Computed properties of Ba3SSe2 (C2/c)

This crystal was derived from Pb3SSe2 (C2/c) by replacing Pb by Ba.

How was it computed?
The geometry is from PBEsol (our DFT code, 420 eV cutoff) under symmetry constraints. Single-point runs followed with the hybrid HSE06 (VASP).

Computing times, on virtual CPUs of a shared AMD EPYC server
Method | k-points | One run
PBEsol (our DFT code) | 4×4×4 | 83 s on 1 CPU
r2SCAN (our DFT code) | 4×4×4 | 2.1 min on 1 CPU
TASK (GPAW) | 4×4×4 | not given
r2SCANh (VASP) | 3×3×2 | not given
HSE06 (VASP) | 2×2×2 | not given
One run is the wall time to compute the 12-atom cell from scratch, at fixed geometry with those k-points, plus any analysis of its bands, orbitals and charges, which differs between methods. Semilocal runs correct the energies, forces and stresses of HSE06 (VASP) for a coarse k-mesh, and a single run's time leaves them out.

The formation energy's elemental references include the S8 molecule. For the thermal conductivity, force constants were fitted to randomly displaced supercells, with k-meshes of their own, for the phonons' Boltzmann equation with three-phonon, four-phonon and isotope scattering. The crystal is perfect, ordered and at its 0 K volume, and conduction and scattering by electrons are left out. With r2SCAN or PBEsol, half of about 90 measured crystals came within a fifth and nine in ten within a factor of 2, not counting the softest and most anharmonic, for which no value is given. Heat that tunnels between modes is added, by Wigner's formula. A random alloy can conduct several times less than an ordered one, and tens of times less if its masses differ widely. A learned potential lacks long-range dipole forces, and is typically 10 to 25% from DFT. The HSE06 k-mesh is coarse, which can put its gap about 0.1 eV off.

Where are the atoms?
The crystal is monoclinic (C2/c). Its primitive cell in POSCAR format:
Ba3SSe2
1.0
3.9675 -6.8711 0.0016
3.9675 6.8711 0.0016
-2.6432 0 7.4744
S Se Ba
2 4 6
Direct
0.084 0.916 0.75
0.916 0.084 0.25
0.7487 0.2513 0.75
0.2513 0.7487 0.25
0.4168 0.5832 0.75
0.5832 0.4168 0.25
0 0.5 0.5
0.5 0 0
0.1613 0.3227 0.0011
0.8387 0.6773 0.9989
0.6773 0.8387 0.4989
0.3227 0.1613 0.5011

What is known of its stability?
At 0 K, PBEsol finds no imaginary vibration at the zone centre.

What does the calculation predict?
Method | Band gap (eV) | Formation energy (eV/atom) | Volume per atom (Å³) | Mean lattice thermal conductivity at 300 K (W/(m K))
PBEsol | 1.87 | −2.097 | 33.96 | 3.91
HSE06 | 2.85 | n/a | n/a | n/a

In PBEsol the gap is indirect; the valence edge is mainly Se p; the conduction edge is mainly Ba d.